Relaxed structures: InP3

One point defect at a time was put into InP3: In vacancy; P interstitial. The perfect cell has 32 atoms. Its lattice was held, and the atoms relaxed.

InP3 (R-3m), relaxed in PBE (VASP):
{"group": "R-3m", "cell": {"a": 7.521, "c": 10.179}, "sites": [["In", "6c", 0, 0, 0.2726], ["P", "18h", 0.0368, 0.5184, 0.7201]]}

A neutral In vacancy in InP3 (R-3m), 32-atom cell, relaxed in PBE (VASP):
{"group": "R3m", "cell": {"a": 15.042, "c": 10.179}, "sites": [["In", "3a", 0, 0, 0.2712], ["In", "9b", 0, 0.5, 0.2742], ["In", "9b", 0.0049, 0.5024, 0.7327], ["P", "9b", 0.0747, 0.1494, 0.9438], ["P", "9b", 0.0935, 0.187, 0.3895], ["P", "9b", 0.1464, 0.0732, 0.0522], ["P", "9b", 0.1957, 0.0979, 0.6029], ["P", "18c", 0.0161, 0.258, 0.2818], ["P", "18c", 0.0934, 0.4072, 0.3874]]}

A neutral P interstitial in InP3 (R-3m), 32-atom cell, relaxed in PBE (VASP):
33
Lattice="7.5212 4.3424 -3.393 -7.5212 4.3424 -3.393 0 8.6847 3.393" pbc="T T T"
P -0.33 10.404 -4.375
In 0.689 8.198 -3.999
P -3.784 8.901 -4.007
P -0.106 15.382 -3.96
P 1.639 5.224 -3.851
P -5.876 5.292 -3.942
P -1.769 5.303 -3.907
P 3.884 8.936 -3.844
P 2.079 11.811 -3.804
P -2.278 12.068 -3.834
P -2.126 10.015 -3.046
P -0.066 6.151 -2.765
In -3.806 6.54 -2.654
In 3.706 6.532 -2.706
P 2.286 9.885 -2.665
In -0.031 13.036 -2.663
P 5.615 13.863 -0.669
In 0.036 4.401 -0.596
In -3.745 10.807 -0.609
P -2.08 7.45 -0.535
P 2.022 7.486 -0.457
In 3.715 10.861 -0.543
P -0.04 11.072 -0.512
P -0.218 1.898 0.241
P -5.887 12 0.416
P 2.141 5.529 0.581
P -1.96 5.56 0.617
P -3.72 8.443 0.579
In -0.072 8.668 0.629
P 1.632 11.99 0.614
P 5.771 12.018 0.56
P -1.721 12.054 0.563
P 3.557 8.551 0.713
